Relaxed structures: Si4CGe3

In Si4CGe3, one Ge atom in 24 (site 3 of 3) was replaced by As or Bi. All runs used one cell of 64 atoms, in which the atoms and the lattice relaxed.

Si4CGe3 (C2), relaxed in HSE06:
{"group": "C2", "cell": {"a": 11.682, "b": 5.252, "c": 10.399, "beta": 116.78}, "sites": [["C", "4c", 0.1155, 0.2486, 0.1728], ["Ge", "4c", 0.1195, 0.749, 0.9363], ["Ge", "4c", 0.1331, 0.7503, 0.436], ["Ge", "4c", 0.1336, 0.248, 0.6996], ["Si", "2a", 0, 0.4407, 0], ["Si", "2b", 0, 0.4967, 0.5], ["Si", "4c", 0.0185, 0.0392, 0.2409], ["Si", "4c", 0.2276, 0.4538, 0.3385], ["Si", "4c", 0.2285, 0.0424, 0.1268]]}

As substituting for Ge (site 3 of 3) in Si4CGe3 (C2), 1 in 24, relaxed in r2SCAN:
64
Lattice="-0.0016 10.5032 0.0012 4.6863 5.2498 -9.2953 -11.674 0.0018 0.022" pbc="T T T"
As -2.843 6.566 -8.694
Ge 2.993 9.189 -8.701
Ge -2.844 11.812 -8.69
Ge 2.991 14.437 -8.702
Si -4.938 5.435 -8.083
Si 0.93 8.099 -8.106
Si -4.911 10.734 -8.096
Si 0.924 13.352 -8.11
C -6.436 6.558 -7.67
C -0.623 9.171 -7.683
C -6.452 11.813 -7.669
C -0.623 14.445 -7.68
Si -7.903 5.452 -7.032
Si -2.074 8.106 -7.014
Si -7.908 10.712 -7.031
Si -2.07 13.331 -7.044
Ge -4.107 3.924 -6.47
Ge 1.724 6.555 -6.499
Ge -4.137 9.182 -6.487
Ge 1.714 11.805 -6.494
Si -0.068 5.013 -6.136
Si -5.918 7.634 -6.118
Si -0.083 10.261 -6.135
Si -5.92 12.893 -6.13
Ge -7.48 3.939 -5.221
Ge -1.643 6.55 -5.236
Ge -7.482 9.193 -5.225
Ge -1.643 11.817 -5.235
Si -3.498 5.235 -4.624
Si -9.329 7.859 -4.626
Si -3.488 10.48 -4.638
Si -9.333 13.113 -4.62
Ge 0.494 9.188 -4.052
Ge 0.491 3.938 -4.047
Ge -5.349 6.565 -4.028
Ge -5.34 11.815 -4.047
Si -1.074 7.642 -3.151
Si -1.076 2.387 -3.149
Si -6.917 5.008 -3.131
Si -6.905 10.265 -3.141
Ge -2.869 3.928 -2.782
Ge -8.702 6.558 -2.774
Ge -2.872 9.177 -2.788
Ge -8.705 11.792 -2.778
Si -4.919 2.829 -2.239
Si 0.923 5.458 -2.245
Si -4.919 8.085 -2.222
Si 0.911 10.708 -2.245
C -0.541 1.305 -1.608
C -6.379 3.917 -1.584
C -0.536 6.557 -1.612
C -6.38 9.196 -1.586
Si -7.934 2.864 -1.193
Si -2.077 5.475 -1.174
Si -7.913 8.099 -1.161
Si -2.078 10.718 -1.177
Ge -4.132 1.325 -0.588
Ge -9.991 3.94 -0.559
Ge -4.145 6.559 -0.579
Ge -9.978 9.186 -0.586
Si -0.006 2.316 -0.003
Si -5.841 4.943 0.012
Si -0.005 7.571 0
Si -5.788 10.179 -0.005

As substituting for Ge (site 3 of 3) in Si4CGe3 (C2), 1 in 24, relaxed in PBEsol:
64
Lattice="-0.0015 10.4942 0.0012 4.6775 5.2453 -9.2699 -11.653 0.0017 0.0214" pbc="T T T"
As -2.835 6.557 -8.664
Ge 2.991 9.177 -8.67
Ge -2.835 11.797 -8.66
Ge 2.988 14.419 -8.671
Si -4.933 5.435 -8.068
Si 0.921 8.099 -8.09
Si -4.91 10.731 -8.081
Si 0.913 13.348 -8.095
C -6.426 6.554 -7.659
C -0.626 9.164 -7.671
C -6.444 11.805 -7.659
C -0.626 14.436 -7.666
Si -7.881 5.455 -7.012
Si -2.068 8.106 -6.99
Si -7.889 10.712 -7.01
Si -2.06 13.327 -7.022
Ge -4.104 3.918 -6.456
Ge 1.716 6.548 -6.488
Ge -4.138 9.172 -6.475
Ge 1.704 11.794 -6.483
Si -0.069 4.998 -6.133
Si -5.912 7.616 -6.115
Si -0.086 10.242 -6.134
Si -5.912 12.873 -6.128
Ge -7.457 3.939 -5.206
Ge -1.63 6.545 -5.219
Ge -7.46 9.188 -5.211
Ge -1.63 11.81 -5.219
Si -3.492 5.233 -4.61
Si -9.312 7.852 -4.614
Si -3.481 10.472 -4.626
Si -9.317 13.103 -4.607
Ge 0.481 3.938 -4.036
Ge -5.351 6.562 -4.017
Ge 0.483 9.183 -4.043
Ge -5.339 11.807 -4.039
Si -1.072 2.375 -3.126
Si -6.902 4.992 -3.107
Si -1.07 7.626 -3.13
Si -6.889 10.246 -3.121
Ge -2.858 3.923 -2.767
Ge -8.68 6.551 -2.761
Ge -2.862 9.167 -2.773
Ge -8.684 11.777 -2.767
Si -4.916 2.835 -2.237
Si 0.916 5.462 -2.241
Si -4.917 8.087 -2.217
Si 0.903 10.707 -2.243
C -0.537 1.306 -1.595
C -6.365 3.913 -1.57
C -0.532 6.554 -1.599
C -6.366 9.19 -1.573
Si -7.915 2.865 -1.185
Si -2.066 5.477 -1.164
Si -7.891 8.098 -1.152
Si -2.066 10.714 -1.167
Ge -4.125 1.322 -0.594
Ge -9.977 3.933 -0.564
Ge -4.142 6.548 -0.584
Ge -9.963 9.173 -0.593
Si -0.006 2.307 -0.002
Si -5.83 4.931 0.012
Si -0.005 7.558 -0.001
Si -5.777 10.169 -0.005

As substituting for Ge (site 3 of 3) in Si4CGe3 (C2), 1 in 24, relaxed in HSE06:
64
Lattice="-0.0013 10.5107 0.0019 4.673 5.2531 -9.2631 -11.6816 0.0015 0.0012" pbc="T T T"
As -2.856 6.569 -8.674
Ge 2.982 9.194 -8.667
Ge -2.858 11.82 -8.67
Ge 2.979 14.445 -8.668
Si -4.96 5.442 -8.081
Si 0.91 8.11 -8.09
Si -4.936 10.744 -8.09
Si 0.904 13.368 -8.093
C -6.452 6.564 -7.665
C -0.637 9.177 -7.668
C -6.47 11.822 -7.664
C -0.637 14.455 -7.663
Si -7.909 5.459 -7.027
Si -2.082 8.117 -6.997
Si -7.917 10.723 -7.024
Si -2.076 13.347 -7.025
Ge -4.122 3.928 -6.467
Ge 1.713 6.559 -6.484
Ge -4.152 9.188 -6.484
Ge 1.703 11.813 -6.478
Si -0.083 5.007 -6.128
Si -5.935 7.634 -6.12
Si -0.097 10.26 -6.128
Si -5.936 12.901 -6.133
Ge -7.489 3.942 -5.22
Ge -1.648 6.555 -5.226
Ge -7.491 9.198 -5.223
Ge -1.647 11.825 -5.224
Si -3.507 5.239 -4.62
Si -9.343 7.865 -4.63
Si -3.497 10.487 -4.635
Si -9.346 13.124 -4.623
Ge 0.48 3.94 -4.036
Ge -5.366 6.569 -4.024
Ge 0.481 9.194 -4.042
Ge -5.355 11.823 -4.046
Si -1.082 2.383 -3.134
Si -6.928 5 -3.125
Si -1.081 7.642 -3.138
Si -6.914 10.264 -3.137
Ge -2.875 3.932 -2.776
Ge -8.713 6.561 -2.779
Ge -2.878 9.185 -2.782
Ge -8.716 11.798 -2.782
Si -4.931 2.837 -2.241
Si 0.912 5.466 -2.239
Si -4.931 8.099 -2.222
Si 0.901 10.72 -2.239
C -0.543 1.307 -1.599
C -6.387 3.917 -1.585
C -0.541 6.563 -1.604
C -6.387 9.203 -1.587
Si -7.94 2.869 -1.198
Si -2.076 5.482 -1.17
Si -7.917 8.111 -1.17
Si -2.076 10.73 -1.172
Ge -4.136 1.324 -0.596
Ge -10.003 3.943 -0.58
Ge -4.151 6.561 -0.586
Ge -9.991 9.19 -0.607
Si -0.004 2.314 0
Si -5.841 4.937 0.002
Si -0.004 7.571 0
Si -5.784 10.179 -0.014

Bi substituting for Ge (site 3 of 3) in Si4CGe3 (C2), 1 in 24, relaxed in r2SCAN:
64
Lattice="0.0006 10.5685 0.0024 4.7064 5.2825 -9.3239 -11.7024 -0.0007 0.0317" pbc="T T T"
Bi -2.864 6.584 -8.685
Ge 3.009 9.242 -8.726
Ge -2.84 11.886 -8.711
Ge 3.011 14.531 -8.729
Si -5.104 5.362 -8.053
Si 0.939 8.153 -8.123
Si -4.91 10.803 -8.118
Si 0.966 13.406 -8.138
C -6.511 6.591 -7.668
C -0.579 9.274 -7.685
C -6.456 11.877 -7.679
C -0.576 14.487 -7.693
Si -2.057 13.404 -7.062
Si -7.968 5.489 -7.027
Si -7.906 10.762 -7.042
Si -2.014 8.277 -6.891
Ge -4.125 3.908 -6.464
Ge 1.704 6.603 -6.502
Ge -4.152 9.269 -6.479
Ge 1.76 11.878 -6.52
Si -0.067 5.033 -6.154
Si -5.929 7.68 -6.141
Si -0.042 10.359 -6.139
Si -5.937 12.95 -6.121
Ge -7.496 3.962 -5.231
Ge -1.625 6.591 -5.217
Ge -7.492 9.239 -5.229
Ge -1.639 11.891 -5.243
Si 2.355 13.19 -4.672
Si -3.496 5.26 -4.646
Si -9.349 7.907 -4.624
Si -3.501 10.569 -4.63
Ge 0.501 3.958 -4.059
Ge -5.345 6.601 -4.07
Ge 0.506 9.25 -4.054
Ge -5.363 11.888 -4.029
Si -1.073 2.403 -3.158
Si -6.922 5.071 -3.158
Si -1.069 7.691 -3.142
Si -6.913 10.315 -3.137
Ge -2.872 3.95 -2.791
Ge -8.731 6.599 -2.773
Ge -2.869 9.242 -2.794
Ge -8.719 11.871 -2.8
Si 0.908 5.504 -2.257
Si -4.908 8.106 -2.258
Si -4.935 2.858 -2.239
Si 0.927 10.784 -2.248
C -0.532 1.314 -1.617
C -6.376 3.991 -1.612
C -0.552 6.595 -1.608
C -6.369 9.201 -1.613
Si -7.985 2.993 -1.306
Si -2.086 5.499 -1.176
Si -7.926 8.14 -1.159
Si -2.068 10.793 -1.181
Ge -4.122 1.334 -0.593
Ge -10.041 3.988 -0.565
Ge -4.144 6.598 -0.59
Ge -10.028 9.211 -0.593
Si -0.013 2.324 -0.003
Si -5.843 4.991 0.015
Si -0.013 7.6 -0.001
Si -5.69 10.139 -0.039

Bi substituting for Ge (site 3 of 3) in Si4CGe3 (C2), 1 in 24, relaxed in PBEsol:
64
Lattice="0.0006 10.556 0.0026 4.6962 5.276 -9.2945 -11.6821 -0.0006 0.029" pbc="T T T"
Ge 3.005 9.226 -8.693
Ge -2.832 11.867 -8.679
Ge 3.01 14.51 -8.696
Bi -2.859 6.573 -8.646
Si 0.927 8.15 -8.104
Si -4.91 10.798 -8.102
Si 0.956 13.396 -8.12
Si -5.11 5.351 -8.034
C -6.507 6.585 -7.657
C -0.583 9.266 -7.673
C -6.449 11.865 -7.667
C -0.579 14.471 -7.677
Si -7.953 5.492 -7.005
Si -7.887 10.756 -7.021
Si -2.048 13.396 -7.04
Si -2.007 8.282 -6.857
Ge 1.69 6.595 -6.487
Ge -4.157 9.257 -6.465
Ge 1.754 11.864 -6.507
Ge -4.122 3.898 -6.447
Si -0.071 5.015 -6.15
Si -5.924 7.66 -6.14
Si -0.044 10.339 -6.136
Si -5.932 12.925 -6.117
Ge -7.473 3.962 -5.215
Ge -1.613 6.582 -5.201
Ge -7.47 9.231 -5.214
Ge -1.629 11.879 -5.228
Si 2.353 13.178 -4.657
Si -3.492 5.255 -4.631
Si -9.334 7.899 -4.611
Si -3.497 10.559 -4.617
Ge -5.346 6.597 -4.061
Ge 0.49 3.956 -4.047
Ge 0.493 9.242 -4.044
Ge -5.365 11.877 -4.018
Si -1.069 2.39 -3.136
Si -6.907 5.056 -3.133
Si -1.066 7.673 -3.119
Si -6.897 10.291 -3.115
Ge -2.862 3.941 -2.776
Ge -8.712 6.588 -2.758
Ge -2.859 9.229 -2.781
Ge -8.696 11.851 -2.788
Si 0.899 5.504 -2.252
Si -4.906 8.104 -2.256
Si -4.935 2.863 -2.237
Si 0.92 10.779 -2.246
C -0.527 1.314 -1.605
C -6.362 3.988 -1.596
C -0.55 6.588 -1.595
C -6.356 9.191 -1.601
Si -7.967 2.995 -1.299
Si -2.076 5.498 -1.167
Si -7.904 8.136 -1.15
Si -2.056 10.785 -1.172
Ge -4.116 1.331 -0.601
Ge -10.03 3.978 -0.569
Ge -4.142 6.585 -0.597
Ge -10.014 9.193 -0.606
Si -0.014 2.314 -0.003
Si -5.833 4.977 0.015
Si -0.013 7.585 -0.001
Si -5.675 10.123 -0.042

Bi substituting for Ge (site 3 of 3) in Si4CGe3 (C2), 1 in 24, relaxed in HSE06:
64
Lattice="0.0019 10.5663 0.0043 4.6942 5.2802 -9.2896 -11.7147 -0.0021 0.0092" pbc="T T T"
Bi -2.875 6.575 -8.659
Ge 2.997 9.238 -8.693
Ge -2.854 11.881 -8.689
Ge 3.002 14.525 -8.694
Si 0.917 8.157 -8.106
Si -4.937 10.802 -8.109
Si 0.944 13.41 -8.12
Si -5.131 5.361 -8.049
C -6.531 6.59 -7.664
C -0.596 9.271 -7.67
C -6.477 11.874 -7.673
C -0.592 14.485 -7.673
Si -7.979 5.488 -7.024
Si -7.919 10.76 -7.036
Si -2.065 13.409 -7.042
Si -2.024 8.282 -6.872
Ge -4.143 3.906 -6.461
Ge 1.692 6.6 -6.487
Ge -4.169 9.265 -6.473
Ge 1.749 11.876 -6.502
Si -0.085 5.023 -6.145
Si -5.949 7.673 -6.145
Si -0.059 10.347 -6.13
Si -5.957 12.944 -6.123
Ge -7.506 3.961 -5.229
Ge -1.633 6.59 -5.21
Ge -7.502 9.236 -5.226
Ge -1.646 11.888 -5.232
Si 2.353 13.192 -4.652
Si -3.508 5.258 -4.643
Si -9.366 7.907 -4.629
Si -3.512 10.565 -4.626
Ge -5.362 6.598 -4.065
Ge 0.489 3.958 -4.048
Ge 0.493 9.247 -4.044
Ge -5.379 11.884 -4.025
Si -6.935 5.058 -3.151
Si -1.079 2.397 -3.144
Si -1.076 7.684 -3.129
Si -6.925 10.303 -3.13
Ge -2.88 3.948 -2.786
Ge -8.745 6.594 -2.778
Ge -2.876 9.24 -2.789
Ge -8.732 11.866 -2.803
Si -4.921 8.111 -2.257
Si -4.95 2.862 -2.24
Si 0.899 5.503 -2.247
Si 0.919 10.783 -2.24
C -0.534 1.314 -1.609
C -6.387 3.985 -1.611
C -0.555 6.593 -1.6
C -6.377 9.2 -1.614
Si -7.991 2.99 -1.307
Si -2.085 5.5 -1.175
Si -7.931 8.144 -1.169
Si -2.065 10.792 -1.178
Ge -4.129 1.331 -0.601
Ge -10.053 3.983 -0.582
Ge -4.153 6.593 -0.596
Ge -10.039 9.205 -0.614
Si -0.01 2.322 -0.001
Si -5.845 4.978 0.005
Si -0.009 7.596 0.001
Si -5.683 10.128 -0.049
